Relaxed structures: Hf5Si4

In Hf5Si4, one Hf atom in 20 (6-fold site) was replaced by Ti, Zr or Ta. All runs used one cell of 36 atoms, in which the atoms and the lattice relaxed.

Hf5Si4 (P41212), relaxed in r2SCAN:
{"group": "P4_12_12", "cell": {"a": 7.038, "c": 12.833}, "sites": [["Hf", "4a", 0.1745, 0.1745, 0], ["Hf", "8b", 0.0008, 0.8533, 0.1235], ["Hf", "8b", 0.0018, 0.6525, 0.7166], ["Si", "8b", 0.0485, 0.3016, 0.8133], ["Si", "8b", 0.1461, 0.7955, 0.927]]}

Hf5Si4 (P41212), relaxed in PBEsol:
{"group": "P4_12_12", "cell": {"a": 7.001, "c": 12.752}, "sites": [["Hf", "4a", 0.1739, 0.1739, 0], ["Hf", "8b", 0.0011, 0.853, 0.1235], ["Hf", "8b", 0.0018, 0.6535, 0.717], ["Si", "8b", 0.047, 0.3026, 0.8136], ["Si", "8b", 0.1455, 0.7953, 0.9266]]}

Hf5Si4 (P41212), relaxed in HSE06:
{"group": "P4_12_12", "cell": {"a": 7.049, "c": 12.843}, "sites": [["Hf", "4a", 0.1746, 0.1746, 0], ["Hf", "8b", 0.0005, 0.8531, 0.1238], ["Hf", "8b", 0.0026, 0.6525, 0.7167], ["Si", "8b", 0.0481, 0.3019, 0.8138], ["Si", "8b", 0.1463, 0.7962, 0.9272]]}

Hf5Si4 (P41212), relaxed in HSEsol:
{"group": "P4_12_12", "cell": {"a": 7.001, "c": 12.754}, "sites": [["Hf", "4a", 0.1744, 0.1744, 0], ["Hf", "8b", 0.0008, 0.8531, 0.1237], ["Hf", "8b", 0.0023, 0.6527, 0.7166], ["Si", "8b", 0.0479, 0.302, 0.8137], ["Si", "8b", 0.146, 0.7959, 0.927]]}

Ti substituting for Hf (6-fold site) in Hf5Si4 (P41212), 1 in 20, relaxed in r2SCAN:
36
Lattice="7.0187 -0.0002 0.0082 -0.0002 7.0174 0.009 0.0149 0.0165 12.8029" pbc="T T T"
Hf 1.209 1.212 0.021
Hf 3.516 5.944 0.443
Si 1.382 3.869 0.834
Si 5.598 0.954 0.98
Hf 3.518 2.482 1.629
Ti 0.045 5.981 1.593
Si 5.004 4.55 2.233
Si 2.091 0.335 2.386
Hf 7.009 2.439 2.784
Hf 2.294 4.751 3.195
Hf 4.594 0.015 3.614
Si 6.691 4.939 3.978
Si 2.498 2.085 4.136
Hf 1.041 0.01 4.824
Hf 4.559 3.534 4.769
Si 5.999 1.448 5.466
Si 3.177 5.636 5.595
Hf 1.071 3.518 5.962
Hf 5.802 5.806 6.404
Hf 3.503 1.082 6.831
Si 5.631 3.182 7.214
Si 1.438 6.001 7.339
Hf 7.018 1.041 7.992
Hf 3.519 4.551 8.035
Si 2.081 2.491 8.678
Si 4.906 6.687 8.808
Hf 0.016 4.591 9.184
Hf 4.739 2.294 9.614
Hf 2.437 7.01 10.056
Si 0.346 2.126 10.423
Si 4.544 4.95 10.56
Hf 5.996 0.015 11.233
Hf 2.479 3.519 11.199
Si 1.02 5.599 11.924
Si 3.862 1.405 12.011
Hf 5.964 3.526 12.404

Ti substituting for Hf (6-fold site) in Hf5Si4 (P41212), 1 in 20, relaxed in PBEsol:
36
Lattice="6.9803 -0.0001 0.008 -0.0001 6.9791 0.0086 0.0146 0.0156 12.7245" pbc="T T T"
Hf 1.198 1.203 0.02
Hf 3.496 5.904 0.434
Si 1.367 3.838 0.834
Si 5.566 0.942 0.979
Hf 3.498 2.467 1.618
Ti 0.047 5.947 1.583
Si 4.979 4.522 2.214
Si 2.085 0.323 2.366
Hf 6.971 2.417 2.772
Hf 2.287 4.721 3.175
Hf 4.575 0.015 3.587
Si 6.665 4.906 3.956
Si 2.489 2.072 4.115
Hf 4.536 3.516 4.739
Hf 1.037 0.008 4.794
Si 5.969 1.44 5.429
Si 3.17 5.611 5.557
Hf 1.073 3.498 5.931
Hf 5.774 5.778 6.364
Hf 3.484 1.084 6.784
Si 5.607 3.175 7.174
Si 1.432 5.972 7.3
Hf 6.977 1.038 7.943
Hf 3.502 4.527 7.985
Si 2.068 2.482 8.62
Si 4.873 6.66 8.749
Hf 0.016 4.573 9.133
Hf 4.708 2.285 9.555
Hf 2.416 6.971 9.989
Si 0.333 2.12 10.362
Si 4.515 4.924 10.498
Hf 2.462 3.498 11.131
Hf 5.96 0.015 11.165
Si 1.01 5.567 11.847
Si 3.831 1.391 11.933
Hf 5.924 3.506 12.332

Ti substituting for Hf (6-fold site) in Hf5Si4 (P41212), 1 in 20, relaxed in HSE06:
36
Lattice="7.0279 0 0.009 0 7.0264 0.01 0.0165 0.0183 12.8106" pbc="T T T"
Hf 1.209 1.213 0.024
Hf 3.53 5.952 0.443
Si 1.382 3.875 0.842
Si 5.611 0.95 0.984
Hf 3.526 2.484 1.627
Ti 0.045 5.988 1.6
Si 5.015 4.556 2.233
Si 2.094 0.331 2.38
Hf 7.014 2.443 2.789
Hf 2.296 4.76 3.196
Hf 4.603 0.021 3.613
Si 6.703 4.946 3.983
Si 2.501 2.093 4.137
Hf 1.044 0.014 4.823
Hf 4.567 3.538 4.775
Si 6.005 1.446 5.472
Si 3.184 5.646 5.593
Hf 1.073 3.519 5.967
Hf 5.809 5.815 6.408
Hf 3.502 1.085 6.834
Si 5.641 3.191 7.225
Si 1.434 6.007 7.339
Hf 7.029 1.045 8.003
Hf 3.521 4.559 8.038
Si 2.09 2.493 8.687
Si 4.911 6.7 8.809
Hf 0.023 4.6 9.192
Hf 4.746 2.298 9.622
Hf 2.439 7.013 10.063
Si 0.344 2.132 10.436
Si 4.553 4.954 10.566
Hf 2.481 3.529 11.21
Hf 6.003 7.041 11.246
Si 1.023 5.613 11.941
Si 3.866 1.407 12.013
Hf 5.975 3.54 12.416

Zr substituting for Hf (6-fold site) in Hf5Si4 (P41212), 1 in 20, relaxed in r2SCAN:
36
Lattice="7.0438 -0.0003 -0.0025 -0.0003 7.0438 -0.0005 -0.0046 -0.0009 12.8455" pbc="T T T"
Hf 3.532 5.97 0.429
Si 1.4 3.858 0.806
Si 5.603 1.042 0.925
Hf 3.515 2.49 1.623
Zr 0.001 6.011 1.586
Si 4.949 4.552 2.284
Si 2.131 0.344 2.403
Hf 7.03 2.456 2.776
Hf 2.288 4.749 3.214
Hf 4.589 0.013 3.649
Si 6.699 4.914 4.033
Si 2.489 2.082 4.148
Hf 4.551 3.525 4.801
Hf 1.032 7.038 4.84
Si 6.013 1.438 5.485
Si 3.177 5.645 5.611
Hf 1.071 3.506 5.995
Hf 5.811 5.813 6.423
Hf 3.507 1.072 6.853
Si 5.644 3.179 7.236
Si 1.438 6.013 7.362
Hf 7.036 1.032 8.006
Hf 3.525 4.554 8.047
Si 2.079 2.492 8.694
Si 4.917 6.702 8.817
Hf 0.01 4.594 9.203
Hf 4.749 2.291 9.631
Hf 2.447 7.032 10.059
Si 0.341 2.123 10.445
Si 4.549 4.962 10.567
Hf 2.488 3.514 11.215
Hf 6.007 0.007 11.251
Si 1.027 5.6 11.896
Si 3.86 1.396 12.03
Hf 5.966 3.531 12.405
Hf 1.227 1.228 12.842

Zr substituting for Hf (6-fold site) in Hf5Si4 (P41212), 1 in 20, relaxed in PBEsol:
36
Lattice="7.0052 -0.0004 -0.0021 -0.0004 7.0052 -0.0003 -0.0038 -0.0006 12.7627" pbc="T T T"
Hf 3.513 5.929 0.421
Si 1.385 3.827 0.806
Si 5.57 1.03 0.927
Hf 3.494 2.473 1.613
Zr 0.004 5.975 1.576
Si 4.926 4.523 2.262
Si 2.125 0.331 2.382
Hf 6.991 2.434 2.764
Hf 2.28 4.719 3.193
Hf 4.574 0.013 3.618
Si 6.673 4.881 4.01
Si 2.48 2.07 4.126
Hf 4.529 3.507 4.77
Hf 1.029 6.998 4.808
Si 5.984 1.432 5.445
Si 3.171 5.621 5.57
Hf 1.073 3.488 5.962
Hf 5.784 5.786 6.382
Hf 3.489 1.074 6.803
Si 5.62 3.173 7.194
Si 1.431 5.985 7.32
Hf 6.996 1.029 7.955
Hf 3.508 4.532 7.995
Si 2.067 2.482 8.633
Si 4.883 6.676 8.756
Hf 0.01 4.577 9.149
Hf 4.719 2.283 9.569
Hf 2.426 6.993 9.989
Si 0.328 2.119 10.382
Si 4.52 4.936 10.505
Hf 2.473 3.493 11.144
Hf 5.973 0.009 11.18
Si 1.018 5.569 11.816
Si 3.829 1.382 11.949
Hf 5.926 3.512 12.333
Hf 1.217 1.217 12.759

Zr substituting for Hf (6-fold site) in Hf5Si4 (P41212), 1 in 20, relaxed in HSE06:
36
Lattice="7.0529 -0.0004 -0.0021 -0.0004 7.0529 0.0005 -0.0039 0.0008 12.8518" pbc="T T T"
Hf 3.543 5.977 0.429
Si 1.399 3.863 0.814
Si 5.615 1.039 0.927
Hf 3.523 2.492 1.621
Zr 0.001 6.017 1.592
Si 4.956 4.56 2.284
Si 2.133 0.341 2.396
Hf 7.032 2.46 2.779
Hf 2.292 4.757 3.215
Hf 4.598 0.019 3.646
Si 6.711 4.922 4.038
Si 2.491 2.091 4.147
Hf 4.559 3.528 4.806
Hf 1.035 7.051 4.838
Si 6.019 1.436 5.49
Si 3.184 5.655 5.607
Hf 1.072 3.506 5.999
Hf 5.818 5.821 6.427
Hf 3.505 1.074 6.855
Si 5.653 3.187 7.246
Si 1.435 6.021 7.364
Hf 7.047 1.035 8.015
Hf 3.527 4.562 8.048
Si 2.086 2.494 8.701
Si 4.921 6.714 8.817
Hf 0.017 4.602 9.21
Hf 4.755 2.295 9.637
Hf 2.449 7.035 10.064
Si 0.338 2.129 10.457
Si 4.557 4.964 10.572
Hf 2.49 3.523 11.226
Hf 6.014 0.006 11.254
Si 1.029 5.614 11.91
Si 3.863 1.397 12.031
Hf 5.974 3.544 12.416
Hf 1.229 1.231 12.85

Ta substituting for Hf (6-fold site) in Hf5Si4 (P41212), 1 in 20, relaxed in r2SCAN:
36
Lattice="7.0146 0.0002 0.0063 0.0002 7.0165 0.009 0.0114 0.0165 12.8179" pbc="T T T"
Hf 1.21 1.213 0.019
Hf 3.523 5.941 0.439
Si 1.396 3.866 0.825
Si 5.592 0.978 0.964
Hf 3.513 2.479 1.631
Ta 0.043 5.984 1.597
Si 4.989 4.535 2.246
Si 2.108 0.338 2.394
Hf 7.006 2.441 2.786
Hf 2.291 4.748 3.2
Hf 4.61 0.006 3.604
Si 6.685 4.925 4
Si 2.496 2.08 4.146
Hf 1.033 0.008 4.825
Hf 4.557 3.53 4.771
Si 5.989 1.442 5.48
Si 3.172 5.636 5.604
Hf 1.065 3.518 5.97
Hf 5.795 5.806 6.411
Hf 3.498 1.08 6.839
Si 5.624 3.184 7.223
Si 1.431 6 7.344
Hf 7.009 1.041 7.999
Hf 3.512 4.553 8.052
Si 2.074 2.492 8.684
Si 4.899 6.689 8.817
Hf 0.009 4.597 9.198
Hf 4.73 2.294 9.622
Hf 2.429 7.014 10.063
Si 0.34 2.129 10.432
Si 4.542 4.947 10.567
Hf 5.986 0.017 11.244
Hf 2.473 3.522 11.208
Si 1.021 5.599 11.931
Si 3.86 1.407 12.021
Hf 5.958 3.535 12.427

Ta substituting for Hf (6-fold site) in Hf5Si4 (P41212), 1 in 20, relaxed in PBEsol:
36
Lattice="6.9779 0.0003 0.0056 0.0003 6.98 0.0081 0.0102 0.0149 12.739" pbc="T T T"
Hf 1.2 1.205 0.017
Hf 3.504 5.903 0.43
Si 1.381 3.835 0.824
Si 5.56 0.971 0.961
Hf 3.493 2.464 1.621
Ta 0.043 5.95 1.586
Si 4.962 4.508 2.228
Si 2.104 0.327 2.374
Hf 6.969 2.419 2.774
Hf 2.284 4.718 3.18
Hf 4.59 0.006 3.58
Si 6.659 4.891 3.98
Si 2.486 2.067 4.125
Hf 4.534 3.512 4.742
Hf 1.029 0.005 4.794
Si 5.961 1.435 5.441
Si 3.165 5.612 5.565
Hf 1.069 3.497 5.939
Hf 5.768 5.779 6.371
Hf 3.479 1.081 6.791
Si 5.601 3.176 7.182
Si 1.426 5.972 7.304
Hf 6.97 1.037 7.949
Hf 3.495 4.53 8
Si 2.061 2.483 8.625
Si 4.867 6.664 8.756
Hf 0.009 4.58 9.146
Hf 4.701 2.285 9.562
Hf 2.41 6.977 9.993
Si 0.327 2.123 10.371
Si 4.514 4.922 10.505
Hf 2.458 3.5 11.139
Hf 5.952 0.018 11.174
Si 1.012 5.567 11.849
Si 3.828 1.392 11.941
Hf 5.918 3.515 12.352

Ta substituting for Hf (6-fold site) in Hf5Si4 (P41212), 1 in 20, relaxed in HSE06:
36
Lattice="7.0237 0 0.0065 0 7.0259 0.0101 0.0119 0.0184 12.8292" pbc="T T T"
Hf 1.211 1.215 0.02
Hf 3.533 5.949 0.438
Si 1.397 3.872 0.832
Si 5.604 0.979 0.964
Hf 3.52 2.482 1.63
Ta 0.044 5.991 1.603
Si 4.994 4.543 2.248
Si 2.112 0.336 2.391
Hf 7.01 2.446 2.791
Hf 2.293 4.757 3.203
Hf 4.618 0.01 3.603
Si 6.697 4.932 4.008
Si 2.498 2.088 4.149
Hf 1.037 0.012 4.827
Hf 4.566 3.534 4.777
Si 5.995 1.439 5.488
Si 3.178 5.646 5.604
Hf 1.065 3.519 5.976
Hf 5.802 5.814 6.417
Hf 3.497 1.081 6.843
Si 5.633 3.192 7.235
Si 1.427 6.006 7.347
Hf 7.02 1.044 8.011
Hf 3.512 4.561 8.059
Si 2.08 2.494 8.692
Si 4.904 6.702 8.82
Hf 0.014 4.606 9.21
Hf 4.736 2.297 9.631
Hf 2.43 7.018 10.07
Si 0.337 2.134 10.447
Si 4.552 4.948 10.575
Hf 5.992 0.016 11.25
Hf 2.473 3.531 11.221
Si 1.024 5.613 11.95
Si 3.864 1.409 12.026
Hf 5.967 3.546 12.442

Ta substituting for Hf (6-fold site) in Hf5Si4 (P41212), 1 in 20, relaxed in HSEsol:
36
Lattice="6.9762 0.0001 0.006 0.0001 6.9786 0.0094 0.0109 0.0172 12.7412" pbc="T T T"
Hf 1.202 1.206 0.019
Hf 3.507 5.908 0.436
Si 1.387 3.843 0.825
Si 5.564 0.972 0.958
Hf 3.494 2.465 1.62
Ta 0.044 5.951 1.59
Si 4.961 4.51 2.231
Si 2.099 0.332 2.375
Hf 6.965 2.427 2.771
Hf 2.279 4.722 3.181
Hf 4.586 0.009 3.581
Si 6.653 4.896 3.98
Si 2.483 2.071 4.123
Hf 4.534 3.511 4.744
Hf 1.029 0.009 4.794
Si 5.956 1.431 5.448
Si 3.158 5.608 5.566
Hf 1.059 3.496 5.934
Hf 5.764 5.776 6.373
Hf 3.475 1.075 6.797
Si 5.595 3.172 7.184
Si 1.419 5.967 7.299
Hf 6.97 1.037 7.954
Hf 3.491 4.53 8.003
Si 2.063 2.479 8.63
Si 4.87 6.658 8.76
Hf 0.011 4.575 9.146
Hf 4.702 2.283 9.564
Hf 2.412 6.973 10
Si 0.332 2.12 10.373
Si 4.518 4.917 10.504
Hf 2.457 3.504 11.143
Hf 5.951 0.017 11.174
Si 3.835 1.398 11.944
Si 1.015 5.572 11.862
Hf 5.924 3.519 12.354
